Monoclinic Hf7ZrAl4 from first principles

Hf7ZrAl4 was built from Ti2Al (P-62m) by replacing Ti by Zr, then replacing 87.5% of the Zr by Hf in an ordered pattern.

Method
The geometry is from r2SCAN (500 eV cutoff) under symmetry constraints. Values from the hybrid HISS and PBEsol follow a separate relaxation.

Computing times, on virtual CPUs of a shared AMD EPYC server
Method | k-points | One run
r2SCAN | 6×6×6 | 2.2 min on 2 CPUs
PBEsol | 6×6×6 | 2.9 min on 1 CPU
r2SCAN+D3(BJ) | 6×6×6 | 1.7 min on 2 CPUs
HISS | 6×6×6 | 1.9 min on 12 CPUs
One run is the wall time to compute the 12-atom cell from scratch, at fixed geometry with those k-points, plus any analysis of its bands, orbitals and charges, which differs between methods.

HISS tends to make a metal's bands too wide and its moments too large, so a GGA is often nearer to measurement. HISS is a doubly range-separated hybrid on PBE, with exact exchange only at middle range. The density of states is a broadened average over interpolated bands, and can be 20% or more from the value at the Fermi level itself.

Structure
The crystal is monoclinic, Cm (No. 8), with a = 10.863 Å, b = 9.499 Å, c = 5.453 Å, β = 119.9°. Its sites are Al 4b (0.4160, 0.249, 0.664), 4b (0.0841, 0.251, 0.337); Hf 4b (0.2490, 0.249, 0.000), 2a (0.7497, 0, 0.372), 2a (0.2504, 0, 0.375), 2a (0.4373, 0, 0), 2a (0.5632, 0, 0.626), 2a (0.0630, 0, 0.626); Zr 2a (0.9382, 0, 0.000).

Properties
Property | Method and value
Formation energy (eV/atom) | r2SCAN gives −0.226, PBEsol gives −0.206
Volume per atom (Å³) | r2SCAN gives 20.33, HISS gives 20.53, PBEsol gives 19.87
Bulk modulus (GPa) | PBEsol gives 111
Density of states within 0.4 eV of E_F (states/eV per atom) | r2SCAN gives 0.60, HISS gives 0.39, PBEsol gives 0.73
Shear modulus (GPa) | PBEsol gives 68
Debye temperature from elasticity (K) | PBEsol gives 316

It has no band gap in r2SCAN, and the states at the Fermi level are mainly Hf d. It has none in HISS either.

Stability
At 0 K, r2SCAN finds no imaginary vibration at the zone centre, though the machine-learned potential PET-OMat-S finds it unstable, with imaginary vibration at the zone centre (down to 57i cm⁻¹). Its r2SCAN energy of mixing from Zr2Al and Hf2Al in the P-62m structure is +4 meV/atom.